Relaxed structures: K2Hg2AsSb

One point defect at a time was put into K2Hg2AsSb: As-on-Sb antisite; K interstitial. The perfect cell has 24 atoms. Its lattice was held, and the atoms relaxed.

K2Hg2AsSb (P3m1), relaxed in PBEsol:
{"group": "P3m1", "cell": {"a": 4.672, "c": 10.039}, "sites": [["As", "1c", "2/3", "1/3", 0.7576], ["Hg", "1a", 0, 0, 0.7616], ["Hg", "1c", "2/3", "1/3", 0.276], ["K", "1b", "1/3", "2/3", 0.5224], ["K", "1b", "1/3", "2/3", 0.9986], ["Sb", "1a", 0, 0, 0.2518]]}

A neutral As-on-Sb antisite in K2Hg2AsSb (P3m1), 24-atom cell, relaxed in PBEsol:
{"group": "P3m1", "cell": {"a": 9.343, "c": 10.039}, "sites": [["As", "1a", 0, 0, 0.7428], ["As", "1c", "2/3", "1/3", 0.2397], ["As", "3d", 0.1666, 0.3332, 0.2401], ["Hg", "1a", 0, 0, 0.2388], ["Hg", "1c", "2/3", "1/3", 0.7332], ["Hg", "3d", 0.1597, 0.3193, 0.7332], ["Hg", "3d", 0.5003, 0.0006, 0.2385], ["K", "1b", "1/3", "2/3", 0.0002], ["K", "1b", "1/3", "2/3", 0.4787], ["K", "3d", 0.3305, 0.1653, 0.9986], ["K", "3d", 0.3318, 0.1659, 0.4787], ["Sb", "3d", 0.0025, 0.5012, 0.7426]]}

A neutral K interstitial in K2Hg2AsSb (P3m1), 24-atom cell, relaxed in PBEsol:
{"group": "P3m1", "cell": {"a": 9.343, "c": 10.039}, "sites": [["As", "1c", "2/3", "1/3", 0.1735], ["As", "3d", 0.1678, 0.3355, 0.2487], ["Hg", "1a", 0, 0, 0.2371], ["Hg", "1c", "2/3", "1/3", 0.8577], ["Hg", "3d", 0.172, 0.344, 0.7556], ["Hg", "3d", 0.5016, 0.0033, 0.2411], ["K", "1b", "1/3", "2/3", 0.0003], ["K", "1b", "1/3", "2/3", 0.4859], ["K", "1c", "2/3", "1/3", 0.5015], ["K", "3d", 0.2748, 0.1374, 0.4923], ["K", "3d", 0.3072, 0.1536, 0.008], ["Sb", "1a", 0, 0, 0.7588], ["Sb", "3d", 0.5089, 0.0178, 0.7336]]}

A neutral K interstitial in K2Hg2AsSb (P3m1), 24-atom cell, relaxed in r2SCAN:
{"group": "P3m1", "cell": {"a": 9.423, "c": 10.083}, "sites": [["As", "1c", "2/3", "1/3", 0.1857], ["As", "3d", 0.1676, 0.3352, 0.2477], ["Hg", "1a", 0, 0, 0.2346], ["Hg", "1c", "2/3", "1/3", 0.8382], ["Hg", "3d", 0.1705, 0.3411, 0.7578], ["Hg", "3d", 0.5013, 0.0027, 0.2436], ["K", "1b", "1/3", "2/3", 0.0044], ["K", "1b", "1/3", "2/3", 0.4835], ["K", "1c", "2/3", "1/3", 0.5055], ["K", "3d", 0.2771, 0.1385, 0.4878], ["K", "3d", 0.3143, 0.1572, 0.0094], ["Sb", "1a", 0, 0, 0.7576], ["Sb", "3d", 0.5058, 0.0115, 0.7348]]}
